Relaxed structures: TiIr2NbO8

Hydrostatic pressure was applied to TiIr2NbO8. The atoms and the lattice relaxed at each pressure.

TiIr2NbO8 (Cmmm), at 4 GPa, relaxed in r2SCAN (VASP):
{"group": "Cmmm", "cell": {"a": 6.467, "b": 6.485, "c": 6.213}, "sites": [["Ir", "4k", 0, 0, 0.2529], ["Nb", "2b", 0, 0.5, 0], ["O", "4g", 0.1941, 0, 0], ["O", "4h", 0.198, 0, 0.5], ["O", "8n", 0, 0.3083, 0.2503], ["Ti", "2c", 0, 0.5, 0.5]]}

TiIr2NbO8 (Cmmm), at 8 GPa, relaxed in r2SCAN (VASP):
{"group": "Cmmm", "cell": {"a": 6.431, "b": 6.45, "c": 6.196}, "sites": [["Ir", "4k", 0, 0, 0.253], ["Nb", "2b", 0, 0.5, 0], ["O", "4g", 0.1939, 0, 0], ["O", "4h", 0.1982, 0, 0.5], ["O", "8n", 0, 0.3083, 0.2506], ["Ti", "2c", 0, 0.5, 0.5]]}

TiIr2NbO8 (Cmmm), at 8 GPa, relaxed in PBE (VASP):
{"group": "Cmmm", "cell": {"a": 6.473, "b": 6.487, "c": 6.215}, "sites": [["Ir", "4k", 0, 0, 0.2529], ["Nb", "2b", 0, 0.5, 0], ["O", "4g", 0.1934, 0, 0], ["O", "4h", 0.1974, 0, 0.5], ["O", "8n", 0, 0.3075, 0.25], ["Ti", "2c", 0, 0.5, 0.5]]}

TiIr2NbO8 (Cmmm), at 12 GPa, relaxed in r2SCAN (VASP):
{"group": "Cmmm", "cell": {"a": 6.398, "b": 6.417, "c": 6.18}, "sites": [["Ir", "4k", 0, 0, 0.253], ["Nb", "2b", 0, 0.5, 0], ["O", "4g", 0.1938, 0, 0], ["O", "4h", 0.1983, 0, 0.5], ["O", "8n", 0, 0.3083, 0.2508], ["Ti", "2c", 0, 0.5, 0.5]]}

TiIr2NbO8 (Cmmm), at 12 GPa, relaxed in PBE (VASP):
{"group": "Cmmm", "cell": {"a": 6.436, "b": 6.451, "c": 6.198}, "sites": [["Ir", "4k", 0, 0, 0.2529], ["Nb", "2b", 0, 0.5, 0], ["O", "4g", 0.1932, 0, 0], ["O", "4h", 0.1976, 0, 0.5], ["O", "8n", 0, 0.3076, 0.2504], ["Ti", "2c", 0, 0.5, 0.5]]}
